SnRe2S5Te (P3m1)

SnRe2S5Te was derived from WMo2S5Te (P3m1; itself made from MoS2 by substitution) by replacing W by Sn, then replacing Mo by Re.

How was it computed?
r2SCAN+D3(BJ): meta-GGA DFT (VASP), gave the structure
HSE06+D3(BJ): hybrid DFT (VASP), at the r2SCAN+D3(BJ) geometry
rev-vdW-DF2: plane-wave DFT (VASP), relaxed for itself

Computing times, on virtual CPUs of a shared AMD EPYC server
Method | k-points | One run
r2SCAN+D3(BJ) (VASP) | 10×10×2 | not given
r2SCAN+D3(BJ) (GPAW) | 10×10×2 | 8.6 min on 8 CPUs
rev-vdW-DF2 (VASP) | 10×10×2 | not given
rMS-RPBEl (VASP) | 10×10×2 | not given
MS2 (VASP) | 10×10×2 | not given
HSE06+D3(BJ) (VASP) | 10×10×2 | not given
RPA@r2SCAN (VASP) | n/a | not given
One run is the wall time to compute the 9-atom cell from scratch, at fixed geometry with those k-points, plus any analysis of its bands, orbitals and charges, which differs between methods. HSE06+D3(BJ) (VASP) takes its exact exchange from every second k-point along each axis. The RPA's time for a cell covers about twenty starts of its program, on the primitive cell and several k-meshes, which count as one run.

A machine-learned potential finds that this structure, once disturbed, distorts and gains at least 16 meV per atom. The formation energy's elemental references include the S8 molecule. HSE06+D3(BJ) tends to make a metal's bands too wide and its moments too large, so a GGA is often nearer to measurement. The density of states is a broadened average over interpolated bands, and can be 20% or more from the value at the Fermi level itself.

Where are the atoms?
{"space_group": "P3m1 (No. 156)", "abc_angstrom": [3.428, 3.428, 18.162], "angles": [90, 90, 120], "sites": [["S", "1a", 0, 0, 0.7524], ["S", "1c", 0.6667, 0.3333, 0.9109], ["S", "1c", 0.6667, 0.3333, 0.0894], ["S", "1b", 0.3333, 0.6667, 0.2538], ["S", "1b", 0.3333, 0.6667, 0.4073], ["Re", "1c", 0.6667, 0.3333, 0.3307], ["Re", "1b", 0.3333, 0.6667, 0.6787], ["Te", "1a", 0, 0, 0.5785], ["Sn", "1a", 0, 0, 0.0002]]}

What does the calculation predict?
Method | Formation energy (eV/atom) | Volume per atom (Å³) | Density of states at E_F (states/eV per atom)
r2SCAN+D3(BJ) | −0.209 | 20.54 | 0.55
HSE06+D3(BJ) | n/a | n/a | 0.26
rev-vdW-DF2 | −0.190 | 20.42 | 0.69

It has no band gap in r2SCAN+D3(BJ), and the states at the Fermi level are mainly Re d. It has none in HSE06+D3(BJ) either.

What is known of its stability?
The RPA's numerical error is about 5 meV per atom in a crystal with a clear gap and 15 in one without, or at times three times that, so it doesn't resolve smaller differences. In RPA@r2SCAN (VASP), at the r2SCAN+D3(BJ) geometry, this crystal's formation energy from the elements is −0.212 eV/atom.